Relaxed structures: BaCuBiTe3

In BaCuBiTe3, every Ba atom was replaced by Ca or Sr. Each began in the structure of BaCuBiTe3, and the atoms and the lattice relaxed within its symmetry.

BaCuBiTe3 (P21/m), relaxed in PBEsol:
{"group": "P2_1/m", "cell": {"a": 9.496, "b": 4.394, "c": 9.571, "beta": 102.83}, "sites": [["Ba", "2e", 0.1705, 0.75, 0.2472], ["Bi", "2e", 0.3385, 0.25, 0.8507], ["Cu", "2e", 0.0661, 0.75, 0.5721], ["Te", "2e", 0.1127, 0.75, 0.8647], ["Te", "2e", 0.2117, 0.25, 0.5237], ["Te", "2e", 0.4388, 0.25, 0.1825]]}

BaCuBiTe3 (P21/m), relaxed in r2SCAN:
{"group": "P2_1/m", "cell": {"a": 9.642, "b": 4.46, "c": 9.778, "beta": 103.56}, "sites": [["Ba", "2e", 0.1753, 0.75, 0.246], ["Bi", "2e", 0.3362, 0.25, 0.8477], ["Cu", "2e", 0.0658, 0.75, 0.5688], ["Te", "2e", 0.1133, 0.75, 0.8627], ["Te", "2e", 0.2105, 0.25, 0.5232], ["Te", "2e", 0.4407, 0.25, 0.1768]]}

CaCuBiTe3 (P21/m), relaxed in r2SCAN:
{"group": "P2_1/m", "cell": {"a": 9.114, "b": 4.298, "c": 9.535, "beta": 101.05}, "sites": [["Bi", "2e", 0.3368, 0.25, 0.8416], ["Ca", "2e", 0.1653, 0.75, 0.2507], ["Cu", "2e", 0.0656, 0.75, 0.5622], ["Te", "2e", 0.0983, 0.75, 0.8667], ["Te", "2e", 0.225, 0.25, 0.5092], ["Te", "2e", 0.4139, 0.25, 0.1723]]}

SrCuBiTe3 (P21/m), relaxed in r2SCAN:
{"group": "P2_1/m", "cell": {"a": 9.405, "b": 4.382, "c": 9.598, "beta": 102.25}, "sites": [["Bi", "2e", 0.3365, 0.25, 0.8449], ["Cu", "2e", 0.0653, 0.75, 0.5628], ["Sr", "2e", 0.1698, 0.75, 0.2442], ["Te", "2e", 0.1073, 0.75, 0.8669], ["Te", "2e", 0.2171, 0.25, 0.515], ["Te", "2e", 0.4291, 0.25, 0.1768]]}

SrCuBiTe3 (P21/m), held on the lattice of BaCuBiTe3, relaxed in PBEsol:
{"group": "P2_1/m", "cell": {"a": 9.496, "b": 4.394, "c": 9.572, "beta": 102.83}, "sites": [["Bi", "2e", 0.3405, 0.25, 0.8442], ["Cu", "2e", 0.0663, 0.75, 0.5638], ["Sr", "2e", 0.1628, 0.75, 0.2432], ["Te", "2e", 0.1118, 0.75, 0.8645], ["Te", "2e", 0.2128, 0.25, 0.513], ["Te", "2e", 0.4284, 0.25, 0.1763]]}

SrCuBiTe3 (P21/m), held on the lattice of BaCuBiTe3, relaxed in r2SCAN:
{"group": "P2_1/m", "cell": {"a": 9.643, "b": 4.46, "c": 9.778, "beta": 103.56}, "sites": [["Bi", "2e", 0.3358, 0.25, 0.8432], ["Cu", "2e", 0.0655, 0.75, 0.5528], ["Sr", "2e", 0.1697, 0.75, 0.2391], ["Te", "2e", 0.1112, 0.75, 0.8655], ["Te", "2e", 0.2117, 0.25, 0.5119], ["Te", "2e", 0.4322, 0.25, 0.1715]]}
